Relaxed structures: Cu2ZnGeTe4

In Cu2ZnGeTe4, one Ge atom in 4 was replaced by Si or In. All runs used one cell of 32 atoms, in which the atoms and the lattice relaxed.

Si substituting for Ge in Cu2ZnGeTe4 (I-42m), 1 in 4, relaxed in r2SCAN (VASP):
{"group": "I-4m2", "cell": {"a": 8.514, "c": 23.885}, "sites": [["Cu", "16j", 0.2486, 0.2487, 0.6246], ["Ge", "2a", 0, 0, 0], ["Ge", "2c", 0, 0.5, 0.25], ["Ge", "2d", 0, 0.5, 0.75], ["Si", "2b", 0, 0, 0.5], ["Te", "8i", 0, 0.2423, 0.436], ["Te", "8i", 0, 0.2479, 0.9335], ["Te", "8i", 0, 0.2507, 0.6842], ["Te", "8i", 0, 0.2535, 0.1829], ["Zn", "4e", 0, 0, 0.2486], ["Zn", "4f", 0, 0.5, 0.5008]]}

Si substituting for Ge in Cu2ZnGeTe4 (I-42m), 1 in 4, relaxed in PBEsol (VASP):
{"group": "I-4m2", "cell": {"a": 8.476, "c": 23.625}, "sites": [["Cu", "16j", 0.2487, 0.2488, 0.6246], ["Ge", "2a", 0, 0, 0], ["Ge", "2c", 0, 0.5, 0.25], ["Ge", "2d", 0, 0.5, 0.75], ["Si", "2b", 0, 0, 0.5], ["Te", "8i", 0, 0.2437, 0.4352], ["Te", "8i", 0, 0.2486, 0.6835], ["Te", "8i", 0, 0.2496, 0.9329], ["Te", "8i", 0, 0.2512, 0.1822], ["Zn", "4e", 0, 0, 0.2487], ["Zn", "4f", 0, 0.5, 0.5006]]}

In substituting for Ge in Cu2ZnGeTe4 (I-42m), 1 in 4, relaxed in r2SCAN (VASP):
{"group": "I-4m2", "cell": {"a": 8.53, "c": 24.184}, "sites": [["Cu", "16j", 0.2458, 0.2468, 0.126], ["Ge", "2a", 0, 0, 0], ["Ge", "2c", 0, 0.5, 0.25], ["Ge", "2d", 0, 0.5, 0.75], ["In", "2b", 0, 0, 0.5], ["Te", "8i", 0, 0.246, 0.1866], ["Te", "8i", 0, 0.2489, 0.9343], ["Te", "8i", 0, 0.2547, 0.6822], ["Te", "8i", 0, 0.2591, 0.4303], ["Zn", "4e", 0, 0, 0.254], ["Zn", "4f", 0, 0.5, 0.002]]}

In substituting for Ge in Cu2ZnGeTe4 (I-42m), 1 in 4, relaxed in PBEsol (VASP):
{"group": "I-4m2", "cell": {"a": 8.475, "c": 23.971}, "sites": [["Cu", "16j", 0.2454, 0.2469, 0.126], ["Ge", "2a", 0, 0, 0], ["Ge", "2c", 0, 0.5, 0.25], ["Ge", "2d", 0, 0.5, 0.75], ["In", "2b", 0, 0, 0.5], ["Te", "8i", 0, 0.2439, 0.1861], ["Te", "8i", 0, 0.2502, 0.9337], ["Te", "8i", 0, 0.2534, 0.6814], ["Te", "8i", 0, 0.2601, 0.4299], ["Zn", "4e", 0, 0, 0.2545], ["Zn", "4f", 0, 0.5, 0.0016]]}
